Crystal record: Pb5HgS6 (C2/m)

The starting structure is a calculated one from the Alexandria database (agm003676844).

We optimised the atoms and lattice with plane-wave PBEsol in Quantum ESPRESSO, keeping the symmetry. We then ran the hybrid HSE06 (VASP) on the result. For comparison we relaxed it with the machine-learned potential PET-OMat-S and r2SCAN (VASP).

Computing times, on virtual CPUs of a shared Intel Xeon server
Method | k-points | One run
PBEsol (Quantum ESPRESSO) | 5×5×5 | 4 min on 16 CPUs
r2SCAN (VASP) | 5×5×5 | not given
MS1 (VASP) | 5×5×5 | not given
HSE06 (VASP) | 3×3×3 | not given
PET-OMat-S | n/a | under 1 s on 1 CPU
One run is the wall time to compute the 12-atom cell from scratch, at fixed geometry with those k-points, plus any analysis of its bands, orbitals and charges, which differs between methods.

A machine-learned potential finds that this structure, once disturbed, distorts and gains at least 18 meV per atom. Spin-orbit coupling is left out of the properties listed below, though the crystal holds Hg and Pb. The formation energy's elemental references include the S8 molecule.

Monoclinic, C2/m (No. 12), with a = 7.158 Å, b = 12.300 Å, c = 7.193 Å, β = 109.8°
S 4i (0.740, 0, 0.245), 8j (0.264, 0.1583, 0.263)
Hg 2d (0, 1/2, 1/2)
Pb 2a (0, 0, 0), 4g (0, 0.3332, 0), 4h (0, 0.1665, 1/2)

Hg has 6 S at 2.76 to 2.90 Å; Pb has 6 S at 2.87 to 3.06 Å.

Property | Method and value
Band gap (eV) | PBEsol gives 0.32, HSE06 gives 0.89, r2SCAN gives 0.65
Formation energy (eV/atom) | PBEsol gives −0.464, PET-OMat-S gives −0.438, r2SCAN gives −0.559
Volume per atom (Å³) | PBEsol gives 24.82, PET-OMat-S gives 26.26, r2SCAN gives 25.81
Harmonic-mean electron mass (m_e) | r2SCAN gives 0.219
Harmonic-mean hole mass (m_e) | r2SCAN gives 0.47

In PBEsol the gap is indirect; the valence edge is mainly S p and Pb s; the conduction edge is mainly Hg s and Pb p.

At 0 K, PET-OMat-S finds it unstable, with imaginary vibration at the zone centre (down to 79i cm⁻¹).